Relaxed structures: GeSb2SeTe3

In a sheet of GeSb2SeTe3, one Te atom in 12 (next to 3 Ge and 3 Sb) was replaced by P or Cl. All runs used one cell of 28 atoms, in which the atoms and the in-plane lattice relaxed.

P substituting for Te (next to 3 Ge and 3 Sb) in a sheet of GeSb2SeTe3, 1 in 12, relaxed in PBEsol (VASP):
28
Lattice="8.194 0 0 -4.097 7.0962 0 0 0 23.754" pbc="T T F"
Te 0 0.018 6.578
Te -2.033 3.539 6.578
Te 2.033 3.539 6.578
Te 4.097 0 6.689
Ge 4.097 4.731 7.978
Ge 2.007 1.206 8.075
Ge 6.187 1.206 8.075
Ge 0 4.683 8.075
Te 4.097 2.352 10.082
Te -2.037 5.92 10.082
Te 2.037 5.92 10.082
P 0 2.365 10.261
Sb 0 0.16 11.765
Sb -1.91 3.468 11.765
Sb 1.91 3.468 11.765
Sb 4.097 0 11.913
Se 2.039 1.188 13.666
Se 6.155 1.188 13.666
Se 0 4.72 13.666
Se 4.097 4.731 13.684
Sb 4.097 2.397 15.429
Sb -2.076 5.898 15.429
Sb 2.076 5.898 15.429
Sb 0 2.365 15.533
Te 4.097 0 17.211
Te 2.069 3.56 17.238
Te 6.125 3.56 17.238
Te 4.097 7.073 17.238

Cl substituting for Te (next to 3 Ge and 3 Sb) in a sheet of GeSb2SeTe3, 1 in 12, spin-polarized, relaxed in PBEsol (VASP):
28
Lattice="8.2665 0 0 -4.1333 7.159 0 0 0 23.754" pbc="T T F"
Te 0 0.006 6.569
Te 4.133 0 6.592
Te -2.061 3.576 6.569
Te 2.061 3.576 6.569
Ge 2.065 1.194 8.016
Ge 6.202 1.194 8.016
Ge 0 4.771 8.016
Ge 4.133 4.773 7.965
Te 4.133 2.406 10.108
Te -2.083 5.956 10.108
Te 2.083 5.956 10.108
Cl 0 2.386 10.226
Sb 4.133 0 11.825
Sb 2.077 3.585 11.905
Sb 6.19 3.585 11.905
Sb 4.133 7.147 11.905
Se 4.133 4.773 13.471
Se 2.077 1.187 13.69
Se 6.19 1.187 13.69
Se 0 4.785 13.69
Sb 0 2.386 15.416
Sb 4.133 2.381 15.509
Sb -2.062 5.969 15.509
Sb 2.062 5.969 15.509
Te 0 0.037 17.22
Te 4.133 0 17.219
Te -2.035 3.561 17.22
Te 2.035 3.561 17.22
